Relaxed structures: BaCl2

Films of BaCl2 with (10-10) faces were cut to different thicknesses. Each has the bulk's composition, and bare surfaces. The in-plane lattice was held at the bulk's, and all atoms relaxed.

The (10-10) surface of BaCl2 (P-62m), 6.9 Å film, relaxed in PBEsol (Quantum ESPRESSO):
9
Lattice="4.5869 0 0 0 7.9914 0 0 0 18.7065" pbc="T T F"
Cl 2.293 6.51 5.913
Ba 0 7.797 7.141
Cl 0 2.773 7.421
Cl 2.293 0.481 9.353
Ba 2.293 3.59 9.353
Cl 0 5.721 9.353
Cl 0 2.773 11.285
Ba 0 7.797 11.566
Cl 2.293 6.51 12.793

The (10-10) surface of BaCl2 (P-62m), 13.9 Å film, relaxed in PBEsol (Quantum ESPRESSO):
18
Lattice="4.5869 0 0 0 7.9914 0 0 0 25.6516" pbc="T T F"
Cl 2.293 6.208 6.569
Cl 0 2.902 7.252
Ba 0 7.915 7.375
Ba 2.293 3.91 9.111
Cl 2.293 0.678 9.461
Cl 0 5.927 9.541
Cl 0 2.886 10.985
Ba 0 7.95 11.828
Cl 2.293 5.577 12.248
Cl 2.293 1.581 13.404
Ba 0 3.954 13.823
Cl 0 6.882 14.666
Cl 0 1.932 16.11
Cl 2.293 4.674 16.19
Ba 2.293 7.905 16.541
Ba 0 3.919 18.276
Cl 0 6.898 18.4
Cl 2.293 2.213 19.083

The (10-10) surface of BaCl2 (P-62m), 20.8 Å film, relaxed in PBEsol (Quantum ESPRESSO):
27
Lattice="4.5869 0 0 0 7.9914 0 0 0 32.5968" pbc="T T F"
Cl 2.293 6.277 6.496
Cl 0 2.928 7.306
Ba 0 7.943 7.328
Ba 2.293 3.913 9.182
Cl 2.293 0.691 9.464
Cl 0 5.939 9.483
Cl 0 2.919 11.063
Ba 0 7.953 11.754
Cl 2.293 5.579 12.232
Cl 2.293 1.596 13.448
Ba 0 3.954 13.952
Cl 0 6.916 14.552
Cl 0 2.02 16.298
Cl 2.293 4.667 16.298
Ba 2.293 7.958 16.298
Cl 0 6.916 18.045
Ba 0 3.954 18.645
Cl 2.293 1.596 19.149
Cl 2.293 5.579 20.364
Ba 0 7.953 20.843
Cl 0 2.919 21.534
Cl 2.293 0.691 23.133
Cl 0 5.939 23.113
Ba 2.293 3.913 23.415
Cl 0 2.928 25.291
Ba 0 7.943 25.269
Cl 2.293 6.277 26.101
